Relaxed structures: Sn4S7Se

Sheets with different numbers of (100) layers were taken from layered Sn4S7Se, stacked as in the bulk. Indices refer to the conventional cell of the ordered crystal (Pm). On the hexagonal axes of the simpler crystal in which S and Se aren't told apart, (100) is of the type {0001}. Each sheet stands free in vacuum, and its atoms and in-plane lattice relaxed.

A sheet of Sn4S7Se (Pm), 1 layer, relaxed in PBE+D3(BJ) (VASP):
12
Lattice="7.3676 0 0 0 6.3756 0 0 0 16.1122" pbc="T T F"
Se 3.684 5.314 6.48
S 1.821 2.123 6.653
S 5.546 2.123 6.653
S 0 5.313 6.653
Sn 1.826 0.005 8.129
Sn 5.541 0.005 8.129
Sn 0 3.197 8.137
Sn 3.684 3.169 8.12
S 0 1.066 9.617
S 3.684 1.058 9.601
S 1.85 4.253 9.606
S 5.517 4.253 9.606

A sheet of Sn4S7Se (Pm), 2 layers, relaxed in PBE+D3(BJ) (VASP):
24
Lattice="7.3737 0 0 0 6.3796 0 0 0 21.9503" pbc="T T F"
Se 3.687 5.322 6.471
S 1.825 2.123 6.637
S 5.549 2.123 6.637
S 0 5.322 6.638
Sn 1.826 0.007 8.118
Sn 5.548 0.007 8.118
Sn 0 3.198 8.113
Sn 3.687 3.174 8.103
S 0 1.069 9.602
S 3.687 1.068 9.585
S 1.846 4.252 9.585
S 5.528 4.252 9.585
Se 3.687 5.319 12.346
S 1.824 2.124 12.507
S 5.55 2.124 12.507
S 0 5.318 12.506
Sn 1.826 0.006 13.985
Sn 5.547 0.006 13.985
Sn 0 3.201 13.983
Sn 3.687 3.17 13.976
S 0 1.068 15.468
S 3.687 1.061 15.457
S 1.848 4.254 15.458
S 5.525 4.254 15.458
